Relaxed structures: TaCo4Cu

In TaCo4Cu, one Cu atom in 4 was replaced by Li, Fe or Au. All runs used one cell of 24 atoms, in which the atoms and the lattice relaxed.

Li substituting for Cu in TaCo4Cu (F-43m), 1 in 4, spin-polarized, relaxed in r2SCAN:
{"group": "P-43m", "cell": {"a": 6.627}, "sites": [["Co", "4e", 0.1243, 0.1243, 0.1243], ["Co", "12i", 0.1246, 0.3745, 0.3745], ["Cu", "3d", 0, 0, 0.5], ["Li", "1b", 0.5, 0.5, 0.5], ["Ta", "4e", 0.2442, 0.2442, 0.7558]]}

Li substituting for Cu in TaCo4Cu (F-43m), 1 in 4, spin-polarized, relaxed in PBEsol:
{"group": "P-43m", "cell": {"a": 6.52}, "sites": [["Co", "4e", 0.1259, 0.1259, 0.1259], ["Co", "12i", 0.1247, 0.3742, 0.3742], ["Cu", "3d", 0, 0, 0.5], ["Li", "1b", 0.5, 0.5, 0.5], ["Ta", "4e", 0.2475, 0.2475, 0.7525]]}

Fe substituting for Cu in TaCo4Cu (F-43m), 1 in 4, spin-polarized, relaxed in r2SCAN:
{"group": "P-43m", "cell": {"a": 6.619}, "sites": [["Co", "4e", 0.1252, 0.1252, 0.1252], ["Co", "12i", 0.1254, 0.375, 0.375], ["Cu", "3d", 0, 0, 0.5], ["Fe", "1b", 0.5, 0.5, 0.5], ["Ta", "4e", 0.246, 0.246, 0.754]]}

Fe substituting for Cu in TaCo4Cu (F-43m), 1 in 4, spin-polarized, relaxed in PBEsol:
{"group": "P-43m", "cell": {"a": 6.517}, "sites": [["Co", "4e", 0.1264, 0.1264, 0.1264], ["Co", "12i", 0.1268, 0.3751, 0.3751], ["Cu", "3d", 0, 0, 0.5], ["Fe", "1b", 0.5, 0.5, 0.5], ["Ta", "4e", 0.2499, 0.2499, 0.7501]]}

Au substituting for Cu in TaCo4Cu (F-43m), 1 in 4, spin-polarized, relaxed in r2SCAN:
{"group": "P-43m", "cell": {"a": 6.649}, "sites": [["Au", "1b", 0.5, 0.5, 0.5], ["Co", "4e", 0.1247, 0.1247, 0.1247], ["Co", "12i", 0.1209, 0.3734, 0.3734], ["Cu", "3d", 0, 0, 0.5], ["Ta", "4e", 0.2482, 0.2482, 0.7518]]}

Au substituting for Cu in TaCo4Cu (F-43m), 1 in 4, spin-polarized, relaxed in PBEsol:
{"group": "P-43m", "cell": {"a": 6.546}, "sites": [["Au", "1b", 0.5, 0.5, 0.5], ["Co", "4e", 0.1252, 0.1252, 0.1252], ["Co", "12i", 0.1215, 0.3723, 0.3723], ["Cu", "3d", 0, 0, 0.5], ["Ta", "4e", 0.2472, 0.2472, 0.7528]]}
